PtAgRu6 (P2/m)

PtAgRu6 was derived from CoAgCu6 (P2/m; itself made from Cu by substitution) by replacing Cu by Ru, then replacing Co by Pt.

How was it computed?
Structure relaxed by PBEsol in our DFT code. Relaxed separately: the hybrid HSE06 (our DFT code) and the machine-learned potential MACE-MPA-0.

Computing times, on virtual CPUs of a shared AMD EPYC server
Method | k-points | One run
PBEsol (our DFT code) | 8×14×4 | 86 s on 1 CPU
MS0 (VASP) | 8×14×4 | not given
r2SCAN (our DFT code) | 8×14×4 | 85 s on 1 CPU
HSE06 (our DFT code) | 7×11×3 | 80 s on 4 CPUs
MACE-MPA-0 | n/a | under 1 s on 1 CPU
PBEsol+DMFT (w2dynamics) | 14×8×4 | not given
One run is the wall time to compute the 8-atom cell from scratch, at fixed geometry with those k-points, plus any analysis of its bands, orbitals and charges, which differs between methods. DMFT's k-points and times are for primitive cells, which can have fewer atoms, and one run covers its bands and all the iterations of its loop.

HSE06 tends to make a metal's bands too wide and its moments too large, so a GGA is often nearer to measurement. The density of states is a broadened average over interpolated bands, and can be 20% or more from the value at the Fermi level itself.

Where are the atoms?
The crystal is monoclinic (P2/m). Its primitive cell in fractional coordinates:
a, b, c = 4.67, 2.69, 9.017 Å; α, β, γ = 90°, 100.01°, 90°
Pt 0.5 0.5 0
Ru 0.7402 0.5 0.7359
Ru 0.5 0 0.5
Ru 0.2598 0.5 0.2641
Ru 0.2545 0 0.74
Ru 0 0.5 0.5
Ru 0.7455 0 0.26
Ag 0 0 0

What is known of its stability?
At 0 K, PBEsol finds no imaginary vibration at the zone centre. In PBEsol it is unstable against its elements.

What does the calculation predict?
Property | Method and value
Formation energy (eV/atom) | PBEsol gives 0.182, HSE06 gives 0.228, MACE-MPA-0 gives 0.193
Volume per atom (Å³) | PBEsol gives 13.94, HSE06 gives 13.95, MACE-MPA-0 gives 14.49
Bulk modulus (GPa) | PBEsol gives 288, HSE06 gives 282, MACE-MPA-0 gives 249
Density of states at E_F (states/eV per atom) | PBEsol gives 0.92, HSE06 gives 0.68
Shear modulus (GPa) | PBEsol gives 154, HSE06 gives 156, MACE-MPA-0 gives 135
Debye temperature from elasticity (K) | PBEsol gives 465, HSE06 gives 466, MACE-MPA-0 gives 437
Highest phonon at Γ (cm⁻¹) | PBEsol gives 249, HSE06 gives 251, MACE-MPA-0 gives 217

It has no band gap in PBEsol, and the states at the Fermi level are mainly Ru d. It has none in HSE06 either. Dynamical mean-field theory (PBEsol+DMFT in w2dynamics; U = 4.7 eV and J = 0.62 eV on Ru d) describes the paramagnet at 600 K. Such results depend on U and J. The paramagnet is a Fermi liquid. It has a mass enhancement of 1.2 and no large unscreened d moment.